Computed properties of MgGeN2 (R-3m)

The starting structure is that of AlN (Fm-3m), with Al replaced by equal parts of Mg and Ge in one ordered arrangement.

Structure relaxed by PBE in the program VASP. Also run on that structure: the hybrid PBE0@PBE (GPAW) and SCAN (VASP). Relaxed separately: the machine-learned potential PET-OMat-S.

Computing times, on virtual CPUs of a shared server
Method | k-points | One run
PBE (VASP) | 15×15×15 | not given
SCAN (VASP) | 15×15×15 | not given
PBE0@PBE (GPAW) | 8×8×8 | 10 min on 8 CPUs
PET-OMat-S | n/a | under 1 s on 1 CPU
One run is the wall time to compute the 4-atom cell from scratch, at fixed geometry with those k-points, plus any analysis of its bands, orbitals and charges, which differs between methods.

In PBE, the valence edge lies off the points of symmetry and was only roughly located, which at times puts the hole mass 10% or more off.

The crystal is trigonal (R-3m). Its primitive cell in extended XYZ format, in Å:
4
Lattice="-1.4959 2.591 0 1.4959 2.591 0 -1.4959 -0.8637 -5.0114" pbc="T T T"
N 0 1.727 -1.122
N -1.496 2.591 -3.889
Mg -1.496 0.864 -2.506
Ge 0 0 0

Mg has 6 N at 2.21 Å; Ge has 6 N at 2.06 Å.

At 0 K, local-orbital PBE in the program SIESTA finds no imaginary vibration at the zone centre.

Property | Method and value
Band gap (eV) | PBE gives 2.25, PBE0@PBE gives 4.08, SCAN gives 2.69
Formation energy (eV/atom) | PBE gives −0.335, PET-OMat-S gives −0.384
Volume per atom (Å³) | PBE gives 9.71, PET-OMat-S gives 9.71
Bulk modulus (GPa) | PET-OMat-S gives 189
Harmonic-mean electron mass (m_e) | PBE gives 0.393, SCAN gives 0.399
Harmonic-mean hole mass (m_e) | PBE gives 0.70, SCAN gives 0.68
Shear modulus (GPa) | PET-OMat-S gives 140
Debye temperature from elasticity (K) | PET-OMat-S gives 789
Highest TO phonon at Γ (cm⁻¹) | PET-OMat-S gives 670

In PBE the gap is indirect; the valence edge is mainly N p.

A sample of this composition has been made, with a cell that fits Pna21 (quoted by Råsander et al., 2017).